Relaxed structures from a DFT study of interstitial Mo in Pb2ZrTiO6 (R3m)

They can include metastable forms and reference structures, such as a clean host or a free molecule. Learned potentials proposed many of the starting structures, and made any amorphous part.

A periodic cell (MoO36Pb12Ti6Zr6, charge +6), relaxed in r2SCAN:
61
Lattice="5.7339 -6.621 -4.7477 -2.867 8.2762 -4.7477 5.7339 6.621 4.7477" pbc="T T T"
O 4.106 2.569 -7.61
Ti 2.794 1.645 -6.334
O 4.961 5.235 -5.452
O 7.362 5.898 -5.47
O 1.612 5.816 -5.365
O 5.546 -1.698 -5.275
O 4.254 0.833 -5.212
O 2.877 3.244 -5.148
Pb 2.943 -1.552 -4.885
Pb 0.08 3.325 -4.892
Pb 5.156 2.774 -4.506
Zr 5.779 -0.176 -3.868
Zr 2.8 4.999 -3.83
Zr 8.717 5.018 -3.849
O 0.227 1.816 -2.854
O 8.548 6.785 -2.895
O 4.113 -0.803 -2.84
O 4.281 3.997 -2.771
O 1.298 4.329 -2.783
O 2.866 6.82 -2.832
O 4.021 9.297 -2.803
O 5.796 1.629 -2.747
O 7.073 4.248 -2.712
O 7.159 9.125 -2.682
O 7.033 -1.114 -2.613
Pb 2.722 1.448 -2.598
Pb 8.518 1.931 -2.616
Pb 5.754 -3.5 -2.548
Pb 5.906 6.496 -2.541
Pb 0.105 6.604 -2.412
O 1.146 9.364 -2.439
Ti 8.576 -1.335 -1.645
Ti 2.91 8.258 -1.564
Ti 3.017 -1.708 -1.498
Ti -0.053 3.268 -1.506
Ti 5.74 3.375 -1.458
Mo 0.846 10.927 -1.345
O 7.162 7.355 -0.573
O 2.789 -0.077 -0.491
O 10.081 2.336 -0.544
O 4.403 2.375 -0.455
O 7.151 2.524 -0.503
O 1.447 2.605 -0.515
O 5.488 4.99 -0.485
O 1.461 7.3 -0.503
O 4.25 7.739 -0.456
O 2.368 10.079 -0.481
O 4.433 12.265 -0.538
O 8.391 -0.092 -0.345
Pb 5.803 0.272 -0.274
Pb 2.96 4.961 -0.344
Pb 0.078 0.018 -0.177
Zr 2.797 1.596 0.637
Zr 5.687 6.713 0.848
Zr 8.624 1.641 0.871
O 3.153 3.437 1.805
O 8.606 3.45 1.855
O 7.136 5.769 1.946
O 4.046 6.022 1.907
O 4.307 10.553 1.896
Pb 6.241 3.526 1.971

A periodic cell (MoO78Pb26Ti13Zr13, charge +6), relaxed in r2SCAN:
131
Lattice="11.4679 -3.3105 4.7477 8.6009 1.6552 -9.4954 2.867 8.2762 9.4954" pbc="T T T"
O 9.906 2.529 -7.611
Ti 8.612 1.575 -6.286
O 10.048 0.787 -5.357
O 7.219 0.642 -5.339
O 12.913 0.797 -5.287
O 15.786 0.882 -5.27
O 8.533 3.179 -5.244
Pb 11.639 3.319 -4.955
Zr 11.445 0.04 -3.879
Zr 17.245 0.003 -3.84
O 5.864 1.754 -2.858
O 17.338 1.781 -2.88
O 11.338 1.886 -2.896
O 7.001 4.237 -2.897
O 12.666 4.238 -2.873
O 12.894 -0.925 -2.848
O 18.677 -0.939 -2.815
O 15.606 -0.66 -2.79
Pb 14.489 1.555 -2.486
O 9.782 4.404 -2.517
Pb 8.614 1.583 -2.448
Ti 5.647 3.264 -1.595
Ti 14.376 -1.68 -1.514
Ti 11.471 3.248 -1.535
Ti 17.198 3.327 -1.526
Mo 9.478 5.982 -1.447
O 10.255 7.526 -0.773
O 2.757 -0.016 -0.551
O 8.467 -0.018 -0.561
O 15.837 2.343 -0.581
O 4.325 2.394 -0.602
O 10.046 2.401 -0.551
O 18.722 2.628 -0.61
O 11.017 5.099 -0.576
O 13.027 7.282 -0.559
O 14.192 -0.01 -0.519
O 7.153 2.535 -0.481
O 12.852 2.645 -0.51
O 17.048 4.937 -0.521
Pb 17.104 -0.099 -0.136
Pb 11.594 -0.043 -0.09
Pb 14.467 4.988 -0.097
Pb 5.766 0.018 -0.044
Pb 8.04 4.477 0.201
Zr 19.94 1.532 0.593
Zr 8.667 1.54 0.877
Zr 2.89 1.636 0.87
Zr 14.325 1.668 0.864
Zr 11.556 6.588 0.931
O 20.407 3.424 1.705
O 15.575 5.898 1.849
O 11.501 8.386 1.8
O 11.673 -1.55 1.864
O 10.061 0.593 1.913
O 4.371 0.735 1.893
O 7.092 0.75 1.914
O 15.793 0.718 1.911
O 12.747 0.94 1.917
O 3.047 3.409 1.865
O 14.543 3.406 1.875
O 7.129 5.586 1.892
O 12.913 5.578 1.938
O 8.673 3.321 1.958
O 18.533 5.573 2.023
O 9.896 5.912 1.955
Pb 17.137 3.18 2.2
Pb 8.719 8.165 2.237
Pb 14.31 -1.734 2.258
Pb 8.646 -1.45 2.269
Pb 5.622 3.232 2.336
Pb 11.547 3.313 2.284
Pb 14.446 8.263 2.285
Ti 20.017 5.298 3.05
Ti 5.774 -0.044 3.243
Ti 11.502 -0.005 3.244
Ti 14.396 4.965 3.247
Ti 8.648 4.965 3.29
O 19.308 3.607 3.937
O 15.974 4.242 4.122
O 10.091 -0.951 4.179
O 12.941 -0.723 4.233
O 5.575 1.645 4.196
O 11.341 1.622 4.222
O 17.196 1.62 4.237
O 13.038 3.987 4.196
O 4.328 4.217 4.206
O 10.103 4.234 4.2
O 8.417 6.607 4.205
O 14.306 6.582 4.237
O 7.244 4.056 4.257
O 19.908 6.556 4.32
Pb 5.887 6.614 4.627
Pb 11.554 -3.265 4.679
Pb 14.297 1.595 4.657
Pb 8.698 1.679 4.673
Pb 11.521 6.667 4.673
Pb 17.132 6.711 4.708
Zr 5.814 3.237 5.604
Zr 11.506 3.32 5.6
Zr 8.624 8.255 5.632
Zr 17.085 3.302 5.656
O 9.88 2.603 6.628
O 5.771 5.045 6.6
O 17.367 5.087 6.58
O 4.306 7.303 6.644
O 10.053 7.256 6.644
O 7.015 7.481 6.624
O 12.743 7.523 6.639
O 12.861 2.238 6.665
O 7.185 2.307 6.677
O 15.577 2.609 6.655
O 11.613 5.023 6.686
Pb 3.433 5.084 6.667
Pb 11.514 -0.006 6.839
Pb 8.695 4.96 7.012
Pb 14.362 5.065 7.001
Ti 14.294 1.617 7.997
Ti 5.799 6.624 8.028
Ti 11.478 6.605 7.988
O 12.995 0.602 8.897
O 15.812 5.69 8.898
O 7.252 5.882 8.926
O 12.966 5.881 8.915
O 14.113 3.252 8.991
O 10.129 5.645 8.971
O 18.672 5.91 8.976
Pb 11.601 3.402 9.135
Zr 14.369 4.992 10.333
Zr 8.603 4.971 10.355
O 12.678 4.338 11.347
O 8.624 6.702 11.408

A periodic cell (MoO36Pb12Ti6Zr6, charge +6), relaxed in r2SCAN:
61
Lattice="5.7339 -6.621 -4.7477 -2.867 8.2762 -4.7477 5.7339 6.621 4.7477" pbc="T T T"
O 4.153 2.494 -7.537
Ti 2.888 1.726 -6.22
O 7.148 5.759 -5.316
O 4.454 -4.051 -5.234
O 5.929 -1.623 -5.175
O 4.312 0.839 -5.167
O 2.807 3.309 -5.224
O 4.384 5.708 -5.183
O 1.351 5.759 -5.151
Pb 0.135 3.428 -4.861
Pb 5.773 3.47 -4.913
Pb 2.027 7.804 -4.629
Zr 5.621 -0.051 -3.851
Zr 8.59 4.984 -3.919
Zr 2.934 4.929 -3.809
O 4.216 9.017 -3.78
O 7.068 3.967 -2.954
O 4.175 -0.977 -2.781
Pb 9.053 1.99 -2.836
O 4.369 3.887 -2.801
O 1.426 3.995 -2.799
O 2.744 6.689 -2.738
O 8.669 6.655 -2.749
O 7.141 8.922 -2.694
O 1.446 9.038 -2.741
Pb 2.719 1.69 -2.526
Pb 5.814 6.797 -2.511
Pb -0.248 6.517 -2.445
Pb 5.851 -3.231 -2.342
O 7.05 -0.676 -2.305
O 5.806 1.45 -2.281
Ti 2.708 -1.71 -1.662
Ti 8.736 -1.734 -1.608
Ti 5.661 3.417 -1.53
Ti 0.126 3.374 -1.45
Ti 2.701 8.174 -1.357
Mo 7.002 0.714 -0.955
O 8.8 0.173 -0.743
O 7.42 2.534 -0.716
O 1.5 2.46 -0.554
O 5.878 4.972 -0.564
O 4.342 7.483 -0.635
O 2.994 9.922 -0.626
O 7.254 7.368 -0.475
O 4.228 12.532 -0.481
O 2.79 -0.004 -0.434
O 4.374 2.658 -0.314
Pb 8.479 5.2 -0.296
Pb 2.953 4.914 -0.231
O 1.518 7.526 -0.177
Pb 0.208 -0.061 -0.124
Zr 5.702 6.638 0.834
Zr 2.825 1.732 0.911
Zr 8.95 1.822 0.883
O 4.125 5.7 1.786
O 2.612 3.518 1.887
O 7.203 5.765 1.943
O 5.731 8.359 1.923
O 4.417 10.772 1.949
O 8.395 3.281 2.1
Pb 5.821 3.147 2.167

A periodic cell (MoO36Pb12Ti6Zr6, charge -1, atomic moments summing to 0.9 μB), relaxed in r2SCAN:
61
Lattice="5.7339 -6.621 -4.7477 -2.867 8.2762 -4.7477 5.7339 6.621 4.7477" pbc="T T T"
O 4.135 2.535 -7.563
Mo 5.751 1.643 -6.403
Ti 2.886 1.72 -6.304
O 4.238 5.787 -5.335
O 4.151 0.853 -5.17
O 2.679 3.318 -5.216
O 7.083 5.818 -5.248
O 1.321 5.911 -5.153
O 5.749 -1.796 -5.149
Pb 5.821 3.829 -4.747
Zr 5.706 0.091 -3.979
Zr 2.872 4.963 -3.895
Pb -0.139 6.107 -3.148
O 1.645 -0.736 -2.995
O 7.219 -0.946 -2.894
O 0.268 1.765 -2.886
O 7.134 4.167 -2.873
O 8.554 6.706 -2.858
O 3.012 6.761 -2.879
O 4.356 4.087 -2.774
O 7.138 8.974 -2.819
O 1.59 9.097 -2.813
O 4.214 9.226 -2.847
O 4.367 -0.867 -2.722
O 5.887 1.716 -2.714
O 1.325 4.267 -2.743
Pb 5.762 -3.046 -2.606
Pb 2.712 1.553 -2.56
Pb 8.445 1.755 -2.56
Pb 5.929 6.69 -2.524
Ti 2.88 -1.598 -1.648
Ti 8.623 -1.579 -1.618
Ti 2.902 8.248 -1.579
Ti -0.059 3.244 -1.486
Ti 5.688 3.27 -1.514
O 4.168 12.537 -0.794
O 2.744 0.043 -0.596
O 1.564 2.569 -0.572
O 7.324 2.651 -0.585
O 7.11 7.489 -0.599
O 2.87 9.994 -0.567
O 8.409 -0.006 -0.539
O 10.227 2.227 -0.466
O 5.85 4.989 -0.536
O 4.4 7.588 -0.53
O 4.44 2.473 -0.437
O 1.605 7.42 -0.446
Pb 5.849 -0.077 -0.152
Pb 2.582 4.839 -0.223
Pb 8.435 4.956 -0.23
Pb 5.894 9.69 -0.242
Zr 2.892 1.649 0.837
Zr 8.634 1.68 0.84
Zr 5.674 6.597 0.82
Zr 3.028 11.567 0.813
O 8.676 3.465 1.843
O 2.889 3.442 1.861
O 4.272 5.852 2.046
O 4.187 10.41 2.115
Pb 5.763 3.168 2.218
Pb 5.705 6.556 4.621

A periodic cell (MoO36Pb12Ti6Zr6, charge +1, atomic moments summing to 2.7 μB), relaxed in r2SCAN:
61
Lattice="5.7339 -6.621 -4.7477 -2.867 8.2762 -4.7477 5.7339 6.621 4.7477" pbc="T T T"
O 4.101 2.466 -7.611
Ti 2.893 1.709 -6.39
O 5.701 -1.673 -5.251
O 2.732 3.317 -5.274
O 4.138 5.927 -5.324
O 4.193 0.898 -5.227
O 1.265 5.774 -5.195
O 6.99 5.808 -5.148
Pb 5.971 3.319 -5.021
Pb 0.179 3.178 -4.944
Zr 2.874 4.997 -3.994
Zr 5.611 0.023 -3.932
Zr 8.671 4.968 -3.903
Pb 2.713 1.102 -3.19
O 7.117 4.093 -2.875
O 2.711 6.744 -2.859
O 4.064 9.173 -2.893
O 7.111 -0.891 -2.84
O 5.747 1.731 -2.793
O 1.329 4.152 -2.799
O 4.397 4.192 -2.838
O 8.464 6.694 -2.805
Pb 5.968 -3.234 -2.653
O 4.166 -0.852 -2.743
O 1.285 8.983 -2.678
O 7.078 9.002 -2.72
Pb 5.971 6.547 -2.578
Pb 0.217 6.72 -2.604
Pb 8.515 1.818 -2.461
Ti 5.654 3.303 -1.604
Mo 2.895 3.353 -1.581
Ti 2.883 8.352 -1.646
Ti 2.886 -1.689 -1.501
Ti 8.624 -1.674 -1.484
Ti -0.05 3.361 -1.532
O 7.237 2.583 -0.57
O 5.838 5.001 -0.56
O 2.709 9.969 -0.586
O 4.144 12.485 -0.603
O 8.383 0.004 -0.511
O 9.997 2.473 -0.529
O 1.386 7.435 -0.5
O 4.194 7.503 -0.524
O 7.114 7.523 -0.461
O 2.677 -0.07 -0.439
O 1.324 2.487 -0.427
O 4.414 2.476 -0.355
Pb 0.231 -0.031 -0.293
Pb 5.913 -0.025 -0.297
Pb 8.37 4.737 -0.266
Pb 2.727 5.546 0.033
Zr 8.657 1.632 0.841
Zr 2.89 1.678 0.822
Zr 5.615 6.615 0.819
O 8.408 3.405 1.901
O 7.153 5.794 1.913
O 5.785 8.361 1.882
O 4.31 10.651 1.938
O 4.159 5.759 1.992
O 2.684 3.331 2.061
Pb 5.907 3.298 2.161

A periodic cell (MoO36Pb12Ti6Zr6, charge +1, atomic moments summing to 2.7 μB), relaxed in r2SCAN:
61
Lattice="5.7339 -6.621 -4.7477 -2.867 8.2762 -4.7477 5.7339 6.621 4.7477" pbc="T T T"
O 4.345 2.372 -7.602
Ti 2.845 1.638 -6.35
O 5.586 -1.672 -5.295
O 4.423 0.878 -5.312
O 2.993 3.322 -5.341
O 1.46 5.801 -5.331
O 7.21 5.871 -5.283
O 4.376 5.809 -5.246
Pb 3.06 -1.708 -4.951
Pb 5.529 3.057 -5.008
Pb -0.058 3.825 -4.736
Zr 5.827 -0.053 -3.904
Zr 2.802 4.939 -3.922
Zr 8.541 4.903 -3.924
Pb 5.644 6.005 -3.153
O 4.168 -0.803 -2.899
O 5.64 1.718 -2.867
O 4.364 4.075 -2.912
O 2.984 6.687 -2.886
O 8.705 6.678 -2.868
O 1.597 9.023 -2.918
O 7.358 9.123 -2.918
O 7.184 -1.004 -2.802
O 1.364 4.072 -2.79
O 7.091 4.086 -2.774
O 4.299 9.061 -2.815
Pb 3.056 1.595 -2.569
Pb 8.912 1.575 -2.627
Pb 5.767 -3.332 -2.508
Pb -0.16 6.664 -2.467
Ti 2.863 -1.61 -1.649
Ti 8.641 -1.641 -1.626
Mo 5.883 8.286 -1.628
Ti 0.069 3.249 -1.497
Ti 5.788 3.231 -1.507
Ti 2.837 8.254 -1.542
O 2.829 -0.003 -0.614
O 8.613 0.002 -0.601
O 4.217 2.492 -0.639
O 9.962 2.556 -0.618
O 2.874 9.928 -0.591
O 5.581 4.886 -0.522
O 1.473 7.438 -0.548
O 4.286 7.484 -0.484
O 4.365 12.372 -0.526
O 7.054 2.448 -0.446
O 1.36 2.492 -0.437
O 7.351 7.376 -0.379
Pb 0.15 -0.097 -0.184
Pb 3.092 4.857 -0.198
Pb 5.816 -0.096 -0.107
Zr 8.636 1.678 0.733
Zr 2.92 1.628 0.832
Zr 5.81 6.589 0.797
O 2.994 3.375 1.885
O 8.697 3.398 1.852
O 4.165 5.795 1.85
O 4.352 10.703 1.874
O 7.149 5.612 1.972
O 5.642 8.275 2.007
Pb 5.772 3.272 2.227

A periodic cell (MoO36Pb12Ti6Zr6, charge +3, atomic moments summing to 2.7 μB), relaxed in r2SCAN:
61
Lattice="5.7339 -6.621 -4.7477 -2.867 8.2762 -4.7477 5.7339 6.621 4.7477" pbc="T T T"
O 4.214 2.419 -7.642
Ti 2.853 1.64 -6.315
O 5.611 -1.641 -5.327
O 1.413 5.694 -5.312
O 4.281 5.821 -5.308
O 4.39 0.912 -5.249
O 3.005 3.259 -5.247
O 7.127 5.83 -5.2
Pb 3.075 -1.582 -4.957
Pb 0 3.488 -4.863
Pb 5.305 3.045 -4.678
Zr 5.808 -0.055 -3.869
Zr 2.857 5.038 -3.9
Zr 8.623 4.964 -3.856
O 5.757 1.732 -2.859
O 4.356 4.014 -2.871
O 1.363 4.088 -2.852
O 7.225 -1.006 -2.839
O 4.233 -0.922 -2.847
O 2.903 6.713 -2.838
O 8.722 6.677 -2.788
O 1.472 9.032 -2.791
O 4.262 9.019 -2.845
O 7.245 8.965 -2.782
O 7.16 4.108 -2.671
Pb 8.714 1.817 -2.551
Pb 5.917 -3.27 -2.47
Pb 2.852 1.782 -2.514
Pb 5.829 6.622 -2.483
Pb 0.039 6.676 -2.439
Mo 1.406 10.713 -1.598
Ti 2.968 -1.652 -1.512
Ti 8.592 -1.546 -1.53
Ti 0.024 3.323 -1.526
Ti 5.787 3.317 -1.494
Ti 2.954 8.166 -1.522
O 2.76 -0.036 -0.575
O 4.276 2.42 -0.597
O 10 2.508 -0.571
O 4.343 7.365 -0.562
O 8.495 0.02 -0.544
O 1.412 2.505 -0.539
O 1.537 7.313 -0.533
O 7.237 7.357 -0.548
O 4.352 12.389 -0.523
O 7.063 2.461 -0.381
O 5.643 4.87 -0.422
O 2.88 9.83 -0.443
Pb 0.188 -0.138 -0.161
Pb 5.916 0.124 -0.099
Pb 3.016 5.027 -0.111
Zr 2.828 1.611 0.717
Zr 8.732 1.593 0.851
Zr 5.76 6.702 0.867
Pb 6.313 3.586 1.767
O 2.875 3.337 1.94
O 8.528 3.376 1.877
O 7.191 5.631 1.892
O 4.187 5.794 1.912
O 5.756 8.355 1.949
O 4.383 10.63 1.868

A periodic cell (MoO78Pb26Ti13Zr13, charge +3, atomic moments summing to 2.7 μB), relaxed in r2SCAN:
131
Lattice="11.4679 -3.3105 4.7477 8.6009 1.6552 -9.4954 2.867 8.2762 9.4954" pbc="T T T"
O 9.933 2.501 -7.631
Ti 8.558 1.793 -6.276
O 7.135 0.925 -5.34
O 10.004 0.876 -5.282
O 12.977 0.863 -5.322
O 8.583 3.373 -5.329
Pb 11.553 3.315 -4.82
Zr 11.496 0.018 -3.882
Zr 17.243 0.024 -3.891
Zr 8.65 4.994 -3.874
O 15.719 -0.854 -2.884
O 18.733 -0.898 -2.893
O 13.021 -0.837 -2.883
O 5.756 1.788 -2.852
O 11.508 1.775 -2.901
O 17.258 1.773 -2.882
O 7.101 4.141 -2.867
O 10.136 4.068 -2.896
O 12.843 4.109 -2.9
Pb 8.683 1.684 -2.481
Pb 14.371 1.675 -2.464
Pb 11.519 6.648 -2.547
Ti 14.364 -1.623 -1.53
Ti 5.763 3.343 -1.502
Ti 11.507 3.292 -1.543
Ti 17.233 3.312 -1.528
O 8.533 0.012 -0.563
O 14.369 0.012 -0.569
O 4.318 2.497 -0.577
O 7.186 2.488 -0.564
O 10.058 2.459 -0.599
O 12.919 2.465 -0.593
O 15.799 2.499 -0.584
O 18.661 2.527 -0.573
O 11.464 4.95 -0.619
O 17.16 4.998 -0.606
O 12.885 7.443 -0.629
O 10.05 7.459 -0.615
O 2.827 -0.045 -0.458
Pb 5.98 0.118 -0.19
Pb 11.548 0.042 -0.072
Pb 17.248 0.077 -0.05
Pb 8.573 4.961 -0.099
Pb 14.475 5.023 -0.096
Zr 11.394 6.571 0.684
Zr 8.66 1.687 0.882
Zr 14.374 1.676 0.85
Zr 2.859 1.768 0.855
Pb 14.952 8.617 1.739
O 4.36 0.735 1.838
O 7.093 0.796 1.842
O 14.354 3.436 1.841
O 9.939 5.754 1.809
O 11.487 -1.539 1.876
O 10.145 0.769 1.869
O 12.857 0.786 1.87
O 15.865 0.791 1.889
O 2.938 3.447 1.912
O 8.649 3.423 1.899
O 20.106 3.433 1.864
O 15.726 5.735 1.857
O 18.774 5.742 1.876
O 7.268 5.753 1.909
O 12.95 5.754 1.891
O 11.469 8.336 1.884
Pb 8.741 -1.638 2.281
Pb 14.369 -1.539 2.29
Pb 17.331 3.281 2.281
Pb 5.763 3.401 2.293
Pb 11.537 3.363 2.296
Pb 8.678 8.351 2.291
Mo 12.887 7.44 3.063
Ti 11.487 0.034 3.22
Ti 14.441 4.873 3.204
Ti 8.6 4.976 3.184
Ti 20.092 5.009 3.229
Ti 5.827 0.058 3.275
O 5.754 1.706 4.146
O 7.223 -0.794 4.167
O 10.079 -0.835 4.163
O 12.923 -0.821 4.16
O 11.446 1.676 4.167
O 17.249 1.666 4.197
O 12.99 4.058 4.155
O 15.816 4.099 4.165
O 18.678 4.135 4.167
O 4.363 4.203 4.183
O 7.223 4.163 4.18
O 10.137 4.264 4.173
O 8.742 6.642 4.19
O 14.364 6.574 4.22
O 20.082 6.646 4.162
Pb 11.582 -3.235 4.653
Pb 8.653 1.682 4.708
Pb 14.433 1.755 4.686
Pb 5.746 6.65 4.696
Pb 17.244 6.713 4.68
Pb 11.066 6.433 4.827
Zr 5.778 3.338 5.621
Zr 11.533 3.285 5.603
Zr 17.259 3.367 5.625
Zr 8.558 8.364 5.609
O 7.282 2.429 6.602
O 13.015 2.437 6.639
O 9.987 2.459 6.611
O 15.72 2.476 6.611
O 5.796 5.081 6.641
O 11.455 5.093 6.584
O 17.198 5.108 6.605
O 4.427 7.417 6.612
O 10.112 7.407 6.583
O 7.108 7.429 6.659
O 12.875 7.448 6.719
Pb 11.511 0.117 7.048
Pb 14.405 5.056 7.015
Pb 8.608 4.995 7.052
Ti 14.388 1.701 7.994
Ti 5.734 6.646 7.965
Ti 11.544 6.654 7.996
O 12.938 0.877 8.933
O 14.373 3.346 8.927
O 10.025 5.821 8.892
O 12.892 5.787 8.939
O 15.77 5.842 8.896
O 18.627 5.766 8.913
O 7.113 5.824 9.037
Pb 11.599 3.303 9.428
Zr 8.71 4.914 10.33
Zr 14.381 5.002 10.357
O 8.566 6.722 11.336
O 12.86 4.112 11.358

A periodic cell (MoO36Pb12Ti6Zr6, charge +5, atomic moments summing to 0.9 μB), relaxed in r2SCAN:
61
Lattice="5.7339 -6.621 -4.7477 -2.867 8.2762 -4.7477 5.7339 6.621 4.7477" pbc="T T T"
O 4.229 2.436 -7.563
Ti 3.022 1.658 -6.307
O 5.862 -1.552 -5.296
O 2.858 3.35 -5.332
O 7.239 5.992 -5.297
O 4.244 0.815 -5.196
O 1.414 5.896 -5.198
O 4.372 5.922 -5.204
O 4.371 -3.805 -4.991
Pb 5.739 3.159 -4.82
Pb -0.004 3.604 -4.231
Zr 2.902 4.99 -3.957
Zr 8.567 4.962 -3.944
Zr 5.658 -0.086 -3.796
O 4.315 8.887 -2.991
O 7.193 8.871 -2.977
O 4.208 -1.186 -2.895
Pb 8.568 1.368 -2.856
O 4.375 4.103 -2.863
O 7.027 4.144 -2.913
O 1.589 9.1 -2.882
O 7.258 -0.835 -2.827
O 5.701 1.72 -2.772
Pb 5.733 6.158 -2.784
O 2.822 6.702 -2.773
O 8.629 6.675 -2.764
O 1.442 4.139 -2.726
O -1.349 4.255 -2.703
Pb 5.523 -3.359 -2.518
Pb 2.837 1.787 -2.46
Pb -0.027 6.567 -2.455
O 5.787 10.894 -2.349
Mo 5.749 8.991 -1.751
Ti 8.573 -1.684 -1.581
Ti 2.729 8.258 -1.566
Ti 2.837 -1.546 -1.463
Ti 5.666 3.29 -1.51
Ti 0.055 3.333 -1.311
O 8.702 0.105 -0.743
O 5.718 5.097 -0.65
O 4.464 7.819 -0.689
O 6.998 7.786 -0.701
O 2.92 0.071 -0.603
O 2.867 10.023 -0.629
O 4.265 2.578 -0.527
O 4.315 12.538 -0.482
O 1.476 2.565 -0.441
O 7.133 2.757 -0.449
O 1.493 7.545 -0.401
Pb 8.56 5.035 -0.343
Pb 2.888 4.913 -0.17
Pb 5.622 -0.153 -0.142
Zr 8.566 1.717 0.427
Zr 5.801 6.654 0.811
Zr 2.864 1.688 0.919
O 4.185 5.925 1.721
O 7.275 5.663 1.818
O 2.988 3.444 1.937
O 5.741 8.427 2.018
Pb 5.723 3.299 2.243
Pb 5.709 6.436 4.544

A periodic cell (MoO78Pb26Ti13Zr13, charge +5, atomic moments summing to 0.9 μB), relaxed in r2SCAN:
131
Lattice="11.4679 -3.3105 4.7477 8.6009 1.6552 -9.4954 2.867 8.2762 9.4954" pbc="T T T"
O 9.964 2.517 -7.678
Ti 8.593 1.635 -6.242
O 7.185 0.863 -5.27
O 10.076 0.908 -5.309
O 12.885 0.925 -5.29
O 8.574 3.322 -5.321
O 15.723 0.841 -5.243
Pb 11.413 3.259 -4.782
Zr 11.46 -0.008 -3.887
Zr 17.256 -0.045 -3.876
Zr 8.543 4.934 -3.846
O 13.007 -0.875 -2.921
O 15.663 -0.823 -2.895
Pb 14.414 1.291 -2.86
O 6.985 4.1 -2.856
O 10.075 4.081 -2.862
O 18.734 -0.913 -2.843
O 5.782 1.698 -2.831
O 11.417 1.723 -2.805
O 17.131 1.73 -2.816
O 12.759 4.11 -2.818
Pb 8.668 1.491 -2.456
Pb 11.384 6.511 -2.439
Ti 14.353 -1.753 -1.528
Ti 5.872 3.266 -1.526
Ti 11.385 3.303 -1.517
Ti 17.25 3.284 -1.523
O 14.361 0.033 -0.721
O 4.115 2.773 -0.735
O 2.887 0.002 -0.568
O 18.694 2.531 -0.568
O 11.342 5.003 -0.579
O 8.705 -0.01 -0.55
O 7.086 2.42 -0.472
O 9.935 2.552 -0.549
O 12.938 7.369 -0.502
O 10.05 7.488 -0.479
O 12.787 2.649 -0.421
O 15.834 2.674 -0.426
Pb 17.25 -0.254 -0.151
Pb 11.319 -0.211 -0.155
Pb 14.303 5.109 -0.207
Pb 5.747 -0.123 -0.037
Pb 8.706 4.884 -0.032
Pb 11.467 9.796 -0.028
Zr 14.314 1.708 0.399
Zr 2.875 1.742 0.822
Zr 8.602 1.619 0.901
Zr 17.148 6.537 0.912
Zr 11.499 6.556 0.935
O 12.914 0.532 1.75
O 15.736 0.557 1.771
O 4.39 0.863 1.818
O 15.67 5.443 1.835
O 12.998 5.457 1.84
O 11.342 -1.595 1.924
O 7.096 0.693 1.886
O 10.21 0.84 1.875
O 8.571 3.377 1.93
O 20.061 3.386 1.938
O 2.877 3.474 1.943
O 9.971 5.718 1.919
O 7.296 5.775 1.942
O 18.708 5.768 1.922
O 11.548 8.343 1.919
Pb 14.36 -2.208 2.011
Pb 8.523 -1.889 2.236
O 14.301 2.601 2.343
Pb 5.746 3.262 2.333
Pb 11.493 3.287 2.282
Pb 17.15 3.278 2.314
Pb 8.624 8.134 2.306
Pb 14.364 8.503 2.274
Mo 14.314 0.701 2.989
Ti 5.774 -0.01 3.23
Ti 11.316 -0.021 3.198
Ti 8.59 4.918 3.273
Ti 20.097 4.915 3.276
Ti 14.337 5.032 3.312
O 13.062 -0.556 4.007
O 11.535 1.68 4.14
O 14.344 6.664 4.107
O 5.783 1.67 4.185
O 17.19 1.659 4.176
O 10.048 4.144 4.215
O 7.155 4.174 4.234
O 18.612 4.178 4.205
O 8.647 6.62 4.203
O 20.053 6.627 4.196
O 10.071 -0.795 4.274
O 4.342 4.166 4.26
O 12.94 4.194 4.313
O 15.736 4.152 4.297
Pb 8.55 1.627 4.71
Pb 5.714 6.408 4.661
Pb 11.475 6.525 4.737
Pb 17.273 6.52 4.668
Pb 14.375 2.087 5.208
Zr 11.41 3.292 5.599
Zr 17.311 3.289 5.615
Zr 8.654 8.195 5.649
Zr 5.707 3.23 5.683
O 9.955 2.381 6.606
O 12.857 7.34 6.624
O 7.306 2.505 6.668
O 5.735 5.04 6.667
O 11.381 5.04 6.689
O 17.307 5.071 6.654
O 4.394 7.417 6.689
O 7.085 7.395 6.661
O 10.178 7.423 6.685
O 15.748 2.546 6.783
O 12.977 2.552 6.781
Pb 8.573 4.825 7.027
Pb 11.503 -0.061 7.069
Pb 14.299 5.02 7.116
Ti 5.723 6.545 8.03
Ti 11.405 6.551 8.019
Ti 14.327 1.614 8.18
O 8.744 3.349 8.901
O 12.911 0.808 9.032
O 14.365 3.285 9.046
O 7.125 5.699 8.979
O 12.923 5.801 8.954
O 15.78 5.837 8.978
O 18.665 5.861 8.99
O 10.022 5.868 9.054
Pb 11.365 3.221 9.44
Zr 14.278 4.896 10.422
O 12.769 4.099 11.44
O 8.496 6.67 11.415
